Magnetic moments of Mg2Cr2Nb2O9 (C2)

The starting structure is that of Mn2Zn2Nb2O9 (P3c1), with Mn replaced by Cr, and Zn replaced by Mg.

VASP relaxed the atoms and the lattice in PBE+U, with PBE PAW potentials (O, Mg, Cr_pv, Nb_pv), a 520 eV cutoff, Gaussian smearing of 0.05 eV, U = 3.7 eV on Cr d and 5×5×2 k-points along the computed cell's own vectors. r2SCAN was run once at that geometry, with no U, from the same starting spins. Its potential for Cr has the 3p shell in the core. The spins are collinear and spin–orbit coupling is left out, so no moment has an orbital part. An atom's moment is the part within a sphere round it, so the atoms' moments needn't add up to the cell's. In a test, such moments on V to Ni lay typically 0.2 to 0.4 μB from measured ordered moments. In a test, a search of spin orders like the one below ended with antiparallel spins for three in four known antiferromagnets, and with parallel ones for seven in eight ferromagnets.

Computing times, on virtual CPUs of a shared Intel Xeon server
Method | k-points | Work | Runs | Total CPU time
PBE+U (VASP) | 5×5×2 | 1 cell of 30 atoms, relaxed | 27 | 24 h
r2SCAN (VASP) | 5×5×2 | 1 cell of 30 atoms, fixed geometry | 1 | 2.3 h
A total includes any relaxation, mostly from another method's geometry, and further runs for band edges, spin states, other properties or references, whose cells and meshes can differ.

The PBE+U formation energy is against the pure elements, each relaxed by the same method but with no U on Cr. It includes the fitted corrections of Wang et al. (2021) that the Materials Project uses: −0.687 eV for each O and −1.999 eV for each Cr. In a test on known compounds, such values lay typically 0.05 eV per atom from measured enthalpies, and over 0.18 in one case of ten. It doesn't show whether the crystal is stable against other compounds.

The crystal is monoclinic (C2). Its 30-atom cell in extended XYZ format, in Å:
30
Lattice="5.2519 0 0 -2.6259 4.5932 0.0167 0 0.0525 14.4054" pbc="T T T"
O 1.759 3.066 8.569
O 3.325 3.303 10.858
O 0.975 4.461 5.894
O 0.789 1.64 6.039
O 4.148 1.434 8.489
O 1.991 3.255 3.654
O -0.867 1.599 13.132
O 1.678 0.184 8.432
O 1.033 1.464 1.226
O -1.593 3.149 6.07
O 1.522 3.232 13.212
O 3.601 0.152 1.402
O 1.027 4.629 10.859
O 0.699 1.363 10.843
O -1.003 4.603 3.656
O 3.415 2.973 1.257
O -0.635 1.358 3.642
O -0.947 4.481 13.269
Mg 2.564 1.574 10.042
Mg 0.117 3.078 4.45
Mg -0.062 3.092 11.659
Mg 2.743 1.535 2.846
Cr -0.015 3.063 0.25
Cr -0.023 3.121 7.463
Cr 2.603 1.545 14.238
Cr 2.611 1.55 7.045
Nb 5.183 0.045 9.319
Nb -2.536 4.579 2.131
Nb 2.558 4.621 12.382
Nb 0.09 0.034 5.165

Spin moments in μB, in the same order of atoms:
PBE+U: −0.01 0.00 −0.01 −0.02 −0.02 0.00 −0.01 −0.02 −0.02 −0.02 −0.02 −0.01 0.01 0.00 0.00 −0.02 0.00 −0.02 0.00 0.00 0.00 0.00 3.68 3.68 3.68 3.68 0.18 0.17 0.18 0.17
r2SCAN: −0.02 0.00 −0.02 −0.03 −0.02 0.00 −0.02 −0.03 −0.03 −0.03 −0.02 −0.02 0.01 0.00 0.00 −0.03 0.00 −0.03 0.00 0.00 0.00 0.00 3.59 3.59 3.59 3.59 0.32 0.30 0.32 0.30

Property | Method and value
Net spin moment of the 30-atom cell | PBE+U gives 16.00 μB, r2SCAN gives 16.00 μB
Formation energy | PBE+U gives −2.760 eV/atom
Volume | PBE+U gives 11.58 Å³ per atom

In PBE+U the state given has parallel spins, and a gap at the computed k-points. Its spins started with sizes of 4 μB on Cr and 0.6 μB on Nb. The crystal was first relaxed from a start with parallel spins, and two other patterns of signs were then tried at that geometry. The first state was taken further. The nearest other had antiparallel spins that cancel, and lay 6 meV per atom of Cr or Nb above it. So small a difference leaves the true order open. While the symmetry was kept, the lowest of these states had partly filled d levels and no gap. So it was relaxed again with no symmetry, which lets the d orbitals fill otherwise. That lowered it by 23 meV per atom, and gave the structure and values here. The orders weren't compared again. Any distortions of under 0.02 Å were then averaged out. The crystal started in the space group P3c1 and ended in C2. That change may belong to this one state at 0 K, and need not be seen in a sample.